Relaxed structures: Ru7Rh3

Biaxial strain was applied to Ru7Rh3 in the (10-10) plane. Positive strain is tensile. The atoms and the rest of the lattice relaxed, so that the only stress is the imposed one.

Ru7Rh3 (P3m1), +1% biaxial strain in the (10-10) plane, relaxed in PBEsol (VASP):
{"group": "Cm", "cell": {"a": 4.632, "b": 2.719, "c": 21.536, "beta": 90.01}, "sites": [["Rh", "2a", 0.167, 0.5, 0.0495], ["Rh", "2a", 0.1672, 0.5, 0.4524], ["Rh", "2a", 0.3322, 0, 0.3481], ["Ru", "2a", 0.1669, 0.5, 0.2478], ["Ru", "2a", 0.1676, 0.5, 0.8499], ["Ru", "2a", 0.1678, 0.5, 0.6505], ["Ru", "2a", 0.3323, 0, 0.1513], ["Ru", "2a", 0.3327, 0, 0.9475], ["Ru", "2a", 0.3329, 0, 0.5527], ["Ru", "2a", 0.3334, 0, 0.7502]]}

Ru7Rh3 (P3m1), +2% biaxial strain in the (10-10) plane, relaxed in PBEsol (VASP):
{"group": "Cm", "cell": {"a": 4.603, "b": 2.746, "c": 21.749, "beta": 90.01}, "sites": [["Rh", "2a", 0.1672, 0.5, 0.0494], ["Rh", "2a", 0.168, 0.5, 0.4527], ["Rh", "2a", 0.3314, 0, 0.3478], ["Ru", "2a", 0.1673, 0.5, 0.2475], ["Ru", "2a", 0.1683, 0.5, 0.8499], ["Ru", "2a", 0.1688, 0.5, 0.6506], ["Ru", "2a", 0.3312, 0, 0.1514], ["Ru", "2a", 0.3319, 0, 0.9472], ["Ru", "2a", 0.3326, 0, 0.5531], ["Ru", "2a", 0.3334, 0, 0.7503]]}

Ru7Rh3 (P3m1), +3% biaxial strain in the (10-10) plane, relaxed in PBEsol (VASP):
{"group": "Cm", "cell": {"a": 4.575, "b": 2.773, "c": 21.962, "beta": 90.01}, "sites": [["Rh", "2a", 0.1672, 0.5, 0.9507], ["Rh", "2a", 0.1688, 0.5, 0.5469], ["Rh", "2a", 0.331, 0, 0.6524], ["Ru", "2a", 0.1678, 0.5, 0.7528], ["Ru", "2a", 0.1688, 0.5, 0.1501], ["Ru", "2a", 0.1697, 0.5, 0.3492], ["Ru", "2a", 0.3301, 0, 0.8486], ["Ru", "2a", 0.331, 0, 0.0531], ["Ru", "2a", 0.3324, 0, 0.4464], ["Ru", "2a", 0.3332, 0, 0.2497]]}

Ru7Rh3 (P3m1), +3% biaxial strain in the (10-10) plane, other dimensions held, relaxed in PBEsol (VASP):
{"group": "Cm", "cell": {"a": 4.663, "b": 2.773, "c": 21.962, "beta": 90.0}, "sites": [["Rh", "2a", 0.1669, 0.5, 0.0493], ["Rh", "2a", 0.1675, 0.5, 0.4533], ["Rh", "2a", 0.332, 0, 0.3475], ["Ru", "2a", 0.1672, 0.5, 0.2471], ["Ru", "2a", 0.168, 0.5, 0.8499], ["Ru", "2a", 0.1684, 0.5, 0.6508], ["Ru", "2a", 0.3316, 0, 0.1515], ["Ru", "2a", 0.3322, 0, 0.9467], ["Ru", "2a", 0.3327, 0, 0.5536], ["Ru", "2a", 0.3335, 0, 0.7503]]}
